Crystal record: SnCd3Hf4O12 (Im-3)

SnCd3Hf4O12 was derived from SnZn3Ti4O12 (Im-3) by replacing Ti by Hf, then replacing Zn by Cd.

We optimised the atoms and lattice with plane-wave PBEsol in VASP, keeping the symmetry. For comparison we relaxed it with the machine-learned potential MACE-MPA-0.

Computing times, on virtual CPUs of a shared server
Method | k-points | One run
PBEsol (VASP) | 4×4×4 | 3.2 min on 1 CPU
MACE-MPA-0 | n/a | under 1 s on 1 CPU
One run is the wall time to compute the 20-atom cell from scratch, at fixed geometry with those k-points, plus any analysis of its bands, orbitals and charges, which differs between methods.

A machine-learned potential finds that this structure, once disturbed, distorts and gains at least 16 meV per atom.

The crystal is cubic (Im-3). Its primitive cell in fractional coordinates:
a, b, c = 6.904, 6.904, 6.904 Å; α, β, γ = 109.47°, 109.47°, 109.47°
O 0.4877 0.2944 0.1933
O 0.5123 0.7056 0.8067
O 0.1011 0.2944 0.8067
O 0.8989 0.7056 0.1933
O 0.7056 0.8067 0.5123
O 0.2944 0.1933 0.4877
O 0.7056 0.1933 0.8989
O 0.2944 0.8067 0.1011
O 0.8067 0.1011 0.2944
O 0.1933 0.8989 0.7056
O 0.1933 0.4877 0.2944
O 0.8067 0.5123 0.7056
Hf 0.5 0.5 0.5
Hf 0.5 0 0
Hf 0 0 0.5
Hf 0 0.5 0
Cd 0 0.5 0.5
Cd 0.5 0.5 0
Cd 0.5 0 0.5
Sn 0 0 0

Hf has 6 O at 2.07 Å; Cd has 4 O at 2.25 Å.

Band gap (eV): PBEsol gives 3.22
Formation energy (eV/atom): PBEsol gives −2.607, MACE-MPA-0 gives −2.676
Volume per atom (Å³): PBEsol gives 12.66, MACE-MPA-0 gives 13.10
Bulk modulus (GPa): MACE-MPA-0 gives 175
Harmonic-mean hole mass (m_e): PBEsol gives 1.87

In PBEsol the gap is indirect; the valence edge is mainly O p and Sn s.

At 0 K, MACE-MPA-0 finds it unstable, with imaginary vibration at the zone centre (down to 110i cm⁻¹).